Relaxed structures: CrSb2

Films of CrSb2 with (101) faces were cut to different thicknesses. Each has the bulk's composition, and bare surfaces. The in-plane lattice was held at the bulk's, and all atoms relaxed.

The (101) surface of CrSb2 (I4/mcm), 4.3 Å film, spin-polarized, relaxed in PBE:
6
Lattice="5.4453 0 0 -1.5237 5.2277 0 0 0 15.9447" pbc="T T F"
Sb 2.527 4.248 6.545
Sb 0.562 1.633 6.551
Cr 3.269 1.631 7.972
Cr -0.222 4.253 7.972
Sb 0.52 1.636 9.399
Sb 2.486 4.251 9.394

The (101) surface of CrSb2 (I4/mcm), 6.5 Å film, spin-polarized, relaxed in PBE:
9
Lattice="5.4453 0 0 -1.5237 5.2277 0 0 0 18.1055" pbc="T T F"
Sb 2.158 1.235 6.566
Sb 3.409 4.177 6.987
Cr 0.697 3.709 7.111
Sb 4.899 1.603 8.362
Cr 2.31 2.402 9.053
Sb 0.817 4.665 9.744
Cr 4.015 1.22 10.995
Sb 3.706 3.954 11.119
Sb 1.231 1.93 11.539

The (101) surface of CrSb2 (I4/mcm), 8.6 Å film, spin-polarized, relaxed in PBE:
12
Lattice="5.4453 0 0 -1.5237 5.2277 0 0 0 20.2663" pbc="T T F"
Sb 2.206 1.156 6.6
Cr 0.783 3.547 7.085
Sb 3.481 4.059 7.149
Sb -0.439 1.538 8.556
Cr 2.29 2.368 9.157
Sb 0.821 4.818 9.505
Sb 3.75 4.007 10.762
Cr 3.805 1.23 11.109
Sb 1.089 2.06 11.71
Sb 1.09 4.766 13.117
Cr 5.312 0.051 13.181
Sb 3.888 2.442 13.666

The (101) surface of CrSb2 (I4/mcm), 10.8 Å film, spin-polarized, relaxed in PBE:
15
Lattice="5.4453 0 0 -1.5237 5.2277 0 0 0 22.4271" pbc="T T F"
Sb 2.212 1.204 6.583
Cr 0.806 3.57 7.08
Sb 3.505 4.065 7.126
Sb -0.442 1.57 8.525
Cr 2.296 2.381 9.158
Sb 0.835 4.821 9.486
Sb 3.792 4.016 10.837
Cr 3.804 1.22 11.214
Sb 1.046 1.991 11.59
Sb 1.123 4.605 12.941
Cr 5.341 0.098 13.269
Sb 3.804 2.469 13.902
Sb 1.173 1.729 15.301
Cr -0.07 4.227 15.348
Sb 2.711 4.915 15.844
